Computed properties of PbNdZnTaO6 (F-43m)

This crystal was built from SrLaZnNbO6 (F-43m) by replacing Nb by Ta, then replacing La by Nd, then replacing Sr by Pb.

How was it computed?
We optimised the atoms and lattice with plane-wave PBE in VASP, keeping the symmetry. For comparison we relaxed it with the machine-learned potential SevenNet-l3i5.

Computing times, on virtual CPUs of a shared server
Method | k-points | One run
PBE (VASP) | 6×6×6 | 2.8 min on 2 CPUs
SevenNet-l3i5 | n/a | under 1 s on 1 CPU
One run is the wall time to compute the 10-atom cell from scratch, at fixed geometry with those k-points, plus any analysis of its bands, orbitals and charges, which differs between methods.

A machine-learned potential finds that this structure, once disturbed, distorts and gains at least 115 meV per atom. PBE often misses the gap of magnetic compounds like this one. PBE: Without U the 4f levels lie too near the Fermi level. The spins were started parallel, and another order may lie lower.

What does the calculation predict?
Method | Formation energy (eV/atom) | Spin moment per atom (μB) | Volume per atom (Å³)
PBE | −2.222 | 0.30 | 13.12
SevenNet-l3i5 | −2.246 | n/a | 13.18

It has no band gap in PBE.

What is known of its stability?
At 0 K, SevenNet-l3i5 finds it unstable, with imaginary vibration at the zone centre (down to 241i cm⁻¹).

Where are the atoms?
The crystal is cubic (F-43m). Its primitive cell in POSCAR format:
PbNdZnTaO6
1.0
0 4.0333 4.0333
4.0333 0 4.0333
4.0333 4.0333 0
O Zn Pb Ta Nd
6 1 1 1 1
Direct
0.7455 0.2545 0.2545
0.7455 0.7455 0.2545
0.7455 0.2545 0.7455
0.2545 0.7455 0.2545
0.2545 0.2545 0.7455
0.2545 0.7455 0.7455
0 0 0
0.25 0.25 0.25
0.5 0.5 0.5
0.75 0.75 0.75

Ta has 6 O at 1.98 Å; Zn has 6 O at 2.05 Å.